CsSnTe2 (I4/mcm)

CsSnTe2 was derived from KSnTe2 (I4/mcm) by replacing K by Cs.

Method
We optimised the atoms and lattice with plane-wave r2SCAN in VASP, keeping the symmetry. We then ran the hybrid HSE06 (VASP) on the result. For comparison we relaxed it with PBEsol (GPAW) and the machine-learned potential SevenNet-l3i5.

Computing times, on virtual CPUs of a shared AMD EPYC server
Method | k-points | One run
r2SCAN (VASP) | 6×6×6 | not given
r2SCAN (GPAW) | 6×6×6 | 3.1 min on 6 CPUs
PBEsol (GPAW) | 6×6×6 | 2.3 min on 2 CPUs
r2SCAN+D3(BJ) (GPAW) | 6×6×6 | 3.5 min on 6 CPUs
HLE17 (VASP) | 6×6×6 | not given
HSE06 (VASP) | 6×6×6 | not given
SevenNet-l3i5 | n/a | under 1 s on 1 CPU
One run is the wall time to compute the 8-atom cell from scratch, at fixed geometry with those k-points, plus any analysis of its bands, orbitals and charges, which differs between methods. HSE06 (VASP) takes its exact exchange from every second k-point along each axis.

A machine-learned potential finds that this structure, once disturbed, distorts and gains at least 27 meV per atom. HSE06 tends to make a metal's bands too wide and its moments too large, so a GGA is often nearer to measurement. The density of states is a broadened average over interpolated bands, and can be 20% or more from the value at the Fermi level itself.

Structure
The crystal is tetragonal (I4/mcm). Its primitive cell in extended XYZ format, in Å:
8
Lattice="-4.6405 4.6405 3.8028 4.6405 -4.6405 3.8028 4.6405 4.6405 -3.8028" pbc="T T T"
Cs 0 0 1.901
Cs 0 0 5.704
Sn 0 4.64 1.901
Sn 4.64 0 1.901
Te 1.596 6.236 0
Te 3.045 -1.596 3.803
Te 3.045 1.596 0
Te 1.596 3.045 3.803

Stability
At 0 K, SevenNet-l3i5 finds it unstable, with imaginary vibration at the zone centre (down to 62i cm⁻¹).

Properties
Formation energy (eV/atom): r2SCAN gives −0.677, PBEsol gives −0.550, SevenNet-l3i5 gives −0.585
Volume per atom (Å³): r2SCAN gives 40.94, PBEsol gives 37.99, SevenNet-l3i5 gives 41.88
Density of states at E_F (states/eV per atom): r2SCAN gives 0.38, HSE06 gives 0.31, PBEsol gives 0.36

It has no band gap in r2SCAN, and the states at the Fermi level are mainly Te p and Sn s. It has none in HSE06 either.